Relaxed structures: Ga5AlP6

One point defect at a time was put into Ga5AlP6: Al-on-Ga antisite (site 2 of 3); P-on-Ga antisite (site 2 of 3). The perfect cell has 48 atoms. Its lattice was held, and the atoms relaxed.

Ga5AlP6 (P-4m2), relaxed in r2SCAN:
{"group": "P-4m2", "cell": {"a": 3.859, "c": 16.36}, "sites": [["Al", "1c", 0.5, 0.5, 0.5], ["Ga", "1a", 0, 0, 0], ["Ga", "2e", 0, 0, 0.3328], ["Ga", "2f", 0.5, 0.5, 0.1664], ["P", "2g", 0, 0.5, 0.2496], ["P", "2g", 0, 0.5, 0.5836], ["P", "2g", 0, 0.5, 0.9168]]}

Ga5AlP6 (P-4m2), relaxed in PBEsol:
{"group": "P-4m2", "cell": {"a": 3.851, "c": 16.321}, "sites": [["Al", "1c", 0.5, 0.5, 0.5], ["Ga", "1a", 0, 0, 0], ["Ga", "2e", 0, 0, 0.3327], ["Ga", "2f", 0.5, 0.5, 0.1663], ["P", "2g", 0, 0.5, 0.2495], ["P", "2g", 0, 0.5, 0.5838], ["P", "2g", 0, 0.5, 0.9168]]}

A neutral Al-on-Ga antisite (site 2 of 3) in Ga5AlP6 (P-4m2), 48-atom cell, relaxed in r2SCAN:
48
Lattice="0 7.7188 0 -7.7188 0 0 3.8594 3.8594 16.36" pbc="T T T"
Ga -7.717 0.001 0.002
Ga -3.862 0.001 0.002
Ga -7.717 3.858 0.002
Ga -3.862 3.858 0.002
P -5.789 3.858 1.365
P -1.93 3.859 1.362
P -5.789 7.721 1.365
P -1.93 7.719 1.362
Ga -5.789 1.93 2.726
Ga -1.93 1.93 2.723
Ga -5.789 5.789 2.723
Ga -1.93 5.789 2.722
P -3.859 1.93 4.084
P 0 1.93 4.084
P -3.859 5.789 4.083
P 0 5.789 4.083
Ga -3.859 3.859 5.445
Ga 0 3.859 5.445
Ga -3.859 7.719 5.445
Ga 0 7.719 5.445
P -5.789 3.859 6.812
P -1.93 3.859 6.812
P -5.789 7.719 6.812
P -1.93 7.719 6.812
Al -1.93 1.93 8.179
Al 1.93 1.93 8.18
Al -1.93 5.789 8.177
Al 1.93 5.789 8.179
P -3.858 5.789 9.544
P -0.001 5.789 9.544
P -3.859 9.649 9.547
P 0 9.649 9.547
Ga -3.859 3.861 10.913
Ga -0.001 3.861 10.913
Ga -3.859 7.717 10.913
Ga -0.001 7.717 10.913
P -1.93 3.86 12.276
P 1.93 3.861 12.275
P -1.93 7.719 12.276
P 1.93 7.718 12.275
Ga -1.93 5.789 13.638
Ga 1.93 5.789 13.636
Ga -1.93 9.649 13.639
Al 1.93 9.649 13.638
P -3.859 5.789 14.999
P 0 5.789 14.999
P -3.858 9.649 15.001
P -0.001 9.649 15.001

A neutral Al-on-Ga antisite (site 2 of 3) in Ga5AlP6 (P-4m2), 48-atom cell, relaxed in PBEsol:
48
Lattice="0 7.7022 0 -7.7022 0 0 3.8511 3.8511 16.3212" pbc="T T T"
Ga -7.7 0.002 0.003
Ga -3.853 0.002 0.003
Ga -7.7 3.85 0.003
Ga -3.853 3.85 0.003
P -5.777 3.849 1.361
P -1.926 3.851 1.358
P -5.777 7.704 1.361
P -1.926 7.702 1.358
Ga -5.777 1.926 2.719
Ga -1.926 1.926 2.715
Ga -5.777 5.777 2.716
Ga -1.926 5.777 2.715
P -3.85 1.926 4.073
P -0.001 1.926 4.073
P -3.851 5.777 4.072
P 0 5.777 4.072
Ga -3.851 3.851 5.43
Ga 0 3.851 5.43
Ga -3.851 7.702 5.43
Ga 0 7.702 5.43
P -5.777 3.851 6.792
P -1.926 3.85 6.792
P -5.777 7.702 6.792
P -1.926 7.703 6.792
Al -1.926 1.926 8.16
Al 1.926 1.926 8.16
Al -1.926 5.777 8.157
Al 1.926 5.777 8.159
P -3.849 5.777 9.524
P -0.002 5.777 9.524
P -3.851 9.628 9.528
P 0 9.628 9.528
Ga -3.85 3.853 10.889
Ga -0.001 3.853 10.889
Ga -3.85 7.7 10.889
Ga -0.001 7.7 10.889
P -1.926 3.851 12.249
P 1.926 3.854 12.246
P -1.926 7.702 12.249
P 1.926 7.699 12.246
Ga -1.926 5.777 13.606
Ga 1.926 5.777 13.606
Ga -1.926 9.628 13.607
Al 1.926 9.628 13.607
P -3.851 5.777 14.964
P 0 5.777 14.964
P -3.848 9.628 14.968
P -0.004 9.628 14.968

A neutral P-on-Ga antisite (site 2 of 3) in Ga5AlP6 (P-4m2), 48-atom cell, relaxed in r2SCAN:
48
Lattice="0 7.7188 0 -7.7188 0 0 3.8594 3.8594 16.36" pbc="T T T"
P -1.93 3.866 1.346
P -1.93 7.712 1.346
P -5.789 3.865 1.362
P -5.789 7.713 1.362
Ga -5.789 1.93 2.723
Ga -1.93 1.93 2.707
Ga -5.789 5.789 2.727
Ga -1.93 5.789 2.72
P -3.855 1.93 4.076
P -0.005 1.93 4.076
P -3.857 5.789 4.085
P -0.003 5.789 4.085
Ga -3.855 3.856 5.444
Ga -0.004 3.856 5.444
Ga -3.855 7.722 5.444
Ga -0.004 7.722 5.444
P -5.789 3.857 6.809
P -1.93 3.856 6.821
P -5.789 7.722 6.809
P -1.93 7.722 6.821
Al 1.93 1.93 8.181
Al -5.789 5.789 8.172
Al -1.93 5.789 8.182
Al -1.93 9.649 8.194
P -3.866 5.789 9.547
P 0.007 5.789 9.547
P -3.866 9.649 9.562
P 0.007 9.649 9.562
Ga -3.862 3.863 10.923
Ga 0.003 3.863 10.923
Ga -3.862 7.715 10.923
Ga 0.003 7.715 10.923
P -1.93 3.868 12.27
P 1.93 3.899 12.302
P -1.93 7.71 12.27
P 1.93 7.68 12.302
Ga -1.93 5.789 13.637
Ga -1.93 9.649 13.598
P 1.93 9.649 13.635
Ga 1.93 5.789 13.679
P -3.85 5.789 15.006
P -0.009 5.789 15.006
P -3.815 9.649 14.975
P -0.044 9.649 14.975
Ga -3.855 7.722 16.353
Ga -0.005 7.722 16.353
Ga -3.855 11.575 16.353
Ga -0.005 11.575 16.353

A neutral P-on-Ga antisite (site 2 of 3) in Ga5AlP6 (P-4m2), 48-atom cell, relaxed in PBEsol:
48
Lattice="0 7.7022 0 -7.7022 0 0 3.8511 3.8511 16.3212" pbc="T T T"
P -5.777 3.866 1.345
P -1.926 3.86 1.342
P -5.777 7.688 1.345
P -1.926 7.694 1.342
Ga -5.777 1.926 2.701
Ga -1.926 1.926 2.698
Ga -5.777 5.777 2.721
Ga -1.926 5.777 2.715
P -3.849 1.926 4.059
P -0.002 1.926 4.059
P -3.849 5.777 4.074
P -0.002 5.777 4.074
Ga -3.846 3.847 5.43
Ga -0.005 3.847 5.43
Ga -3.846 7.707 5.43
Ga -0.005 7.707 5.43
P -5.777 3.848 6.789
P -1.926 3.85 6.806
P -5.777 7.705 6.789
P -1.926 7.703 6.806
Al 1.926 1.926 8.16
Al -5.777 5.777 8.152
Al -1.926 5.777 8.176
Al -1.926 9.628 8.178
P -3.866 5.777 9.54
P 0.015 5.777 9.54
P -3.86 9.628 9.544
P 0.008 9.628 9.544
Ga -3.857 3.849 10.905
Ga 0.006 3.849 10.905
Ga -3.857 7.704 10.905
Ga 0.006 7.704 10.905
P -1.926 3.862 12.241
P -1.926 7.691 12.241
P 1.926 3.87 12.301
P 1.926 7.683 12.301
Ga -1.926 5.777 13.607
Ga -1.926 9.628 13.554
P 1.926 9.628 13.603
Ga 1.926 5.777 13.659
P -3.829 9.628 14.913
P -0.022 9.628 14.913
P -3.84 5.777 14.973
P -0.011 5.777 14.973
Ga -3.853 7.709 16.308
Ga 0.002 7.709 16.308
Ga -3.853 11.546 16.308
Ga 0.002 11.546 16.308
